Relaxed structures: NbW3S8

Sheets with different numbers of (001) layers were taken from layered NbW3S8, stacked as in the bulk. Indices refer to the conventional cell of the ordered crystal (Cm). On the hexagonal axes of the simpler crystal in which Nb and W aren't told apart, (001) is of the type {0001}. Each sheet stands free in vacuum, and its atoms and in-plane lattice relaxed.

NbW3S8 (Cm), relaxed in r2SCAN+D3(BJ) (VASP):
{"group": "Cm", "cell": {"a": 11.155, "b": 6.44, "c": 6.317, "beta": 107.05}, "sites": [["Nb", "2a", 0.4997, 0.5, 0.9982], ["S", "2a", 0.2878, 0.5, 0.7415], ["S", "2a", 0.291, 0, 0.7453], ["S", "2a", 0.373, 0.5, 0.2547], ["S", "2a", 0.3749, 0, 0.2504], ["S", "4b", 0.0416, 0.2539, 0.7411], ["S", "4b", 0.1269, 0.2539, 0.2546], ["W", "2a", 0.0006, 0.5, 0.9981], ["W", "4b", 0.2492, 0.2515, 0.998]]}

NbW3S8 (Cm), relaxed in rev-vdW-DF2 (VASP):
{"group": "Cm", "cell": {"a": 11.15, "b": 6.437, "c": 6.308, "beta": 107.05}, "sites": [["Nb", "2a", 0.4997, 0.5, 0.9982], ["S", "2a", 0.2875, 0.5, 0.7382], ["S", "2a", 0.2905, 0, 0.742], ["S", "2a", 0.3737, 0.5, 0.258], ["S", "2a", 0.3754, 0, 0.2537], ["S", "4b", 0.041, 0.2536, 0.7378], ["S", "4b", 0.1273, 0.2537, 0.2578], ["W", "2a", 0.0006, 0.5, 0.9981], ["W", "4b", 0.2492, 0.2515, 0.9981]]}

A sheet of NbW3S8 (Cm), 1 layer, relaxed in r2SCAN+D3(BJ) (VASP):
12
Lattice="6.4567 -0.0001 0 -3.2283 5.5917 0 0 0 16.1377" pbc="T T F"
S 1.64 0.947 6.519
S 4.816 0.947 6.519
S 0 3.728 6.542
S 3.228 3.698 6.519
Nb 0 0 8.068
W 3.228 0.011 8.068
W 1.624 2.79 8.068
W 4.833 2.79 8.068
S 1.64 0.947 9.618
S 4.816 0.947 9.618
S 0 3.728 9.595
S 3.228 3.698 9.618

A sheet of NbW3S8 (Cm), 1 layer, relaxed in rev-vdW-DF2 (VASP):
12
Lattice="6.4425 -0.0001 0 -3.2212 5.5795 0 0 0 16.1377" pbc="T T F"
S 1.635 0.944 6.502
S 4.808 0.944 6.502
S 0 3.72 6.524
S 3.221 3.691 6.502
Nb 0 0 8.068
W 3.221 0.01 8.068
W 1.62 2.784 8.068
W 4.823 2.784 8.068
S 1.635 0.944 9.634
S 4.808 0.944 9.634
S 0 3.72 9.613
S 3.221 3.691 9.634

A sheet of NbW3S8 (Cm), 2 layers, relaxed in r2SCAN+D3(BJ) (VASP):
24
Lattice="6.4474 0 0 -3.2235 5.5835 0 0 0 22.1699" pbc="T T F"
S 1.642 0.948 6.5
S 4.811 0.948 6.501
S 0.003 3.724 6.527
S 3.227 3.693 6.501
Nb 0.003 0.002 8.054
W 3.226 0.012 8.058
W 1.624 2.788 8.058
W 4.83 2.788 8.058
S 1.639 0.946 9.601
S 4.814 0.946 9.603
S 0.003 3.724 9.58
S 3.227 3.696 9.603
S 0.029 0.017 12.568
S 3.203 0.016 12.567
S -1.608 2.794 12.589
S 1.616 2.766 12.567
W 0.014 1.858 14.111
W 3.219 1.858 14.11
W -1.607 4.666 14.111
Nb 1.616 4.655 14.113
S -1.608 2.794 15.643
S 0.031 0.018 15.668
S 3.201 0.018 15.668
S 1.616 2.763 15.668

A sheet of NbW3S8 (Cm), 2 layers, relaxed in rev-vdW-DF2 (VASP):
24
Lattice="6.4354 -0.0001 0 -3.2176 5.5732 0 0 0 22.1699" pbc="T T F"
S 1.637 0.945 6.495
S 4.803 0.945 6.497
S 0.003 3.717 6.523
S 3.22 3.687 6.497
Nb 0.003 0.002 8.068
W 3.22 0.012 8.073
W 1.621 2.782 8.073
W 4.82 2.783 8.073
S 1.633 0.943 9.635
S 4.808 0.942 9.636
S 0.003 3.717 9.614
S 3.22 3.692 9.636
S 0.027 0.015 12.535
S 3.201 0.015 12.534
S 1.613 2.764 12.534
S -1.604 2.789 12.556
W 0.014 1.855 14.096
W 3.213 1.855 14.095
Nb 1.613 4.647 14.1
W -1.604 4.657 14.096
S -1.605 2.789 15.647
S 0.03 0.017 15.673
S 3.197 0.017 15.673
S 1.614 2.76 15.673
